Monoclinic MgNiSe2 from first principles

MgNiSe2 was built from MgMnSe2 (Cm; itself made from MgSe by substitution) by replacing Mn by Ni.

Method
We optimised the atoms and lattice with plane-wave PBE in VASP, keeping the symmetry. For comparison we relaxed it with the machine-learned potential PET-OMat-S.

Computing times, on virtual CPUs of a shared server
Method | k-points | One run
PBE (VASP) | 8×8×4 | 4.3 min on 16 CPUs
PET-OMat-S | n/a | under 1 s on 1 CPU
One run is the wall time to compute the 12-atom cell from scratch, at fixed geometry with those k-points, plus any analysis of its bands, orbitals and charges, which differs between methods.

The density of states is a broadened average over interpolated bands, and can be 20% or more from the value at the Fermi level itself. The spins were started parallel, and another order may lie lower.

Properties
Property | PBE | PET-OMat-S
Formation energy (eV/atom) | −0.602 | −0.595
Spin moment per atom (μB) | 0.12 | n/a
Volume per atom (Å³) | 22.51 | 22.39
Bulk modulus (GPa) | n/a | 48
Density of states within 0.4 eV of E_F (states/eV per atom) | 0.68 | n/a

It has no band gap in PBE, and the states at the Fermi level are mainly Ni d and Se p.

Stability
At 0 K, PET-OMat-S finds no imaginary vibration in a supercell of 24 atoms.

Structure
The crystal is monoclinic (Cm). Its primitive cell in fractional coordinates:
a, b, c = 4.071, 7.963, 8.937 Å; α, β, γ = 104.82°, 90°, 104.81°
Mg 0.7819 0.5639 0.5604
Mg 0.4589 0.9177 0.8966
Mg 0.7145 0.4291 0.9621
Ni 0.3884 0.7769 0.2733
Ni 0.0599 0.1198 0.5721
Ni 0.1075 0.215 0.2691
Se 0.265 0.5301 0.3805
Se 0.968 0.9359 0.3199
Se 0.9486 0.8972 0.721
Se 0.6381 0.2762 0.6612
Se 0.6 0.2001 0.1304
Se 0.3191 0.6381 0.0034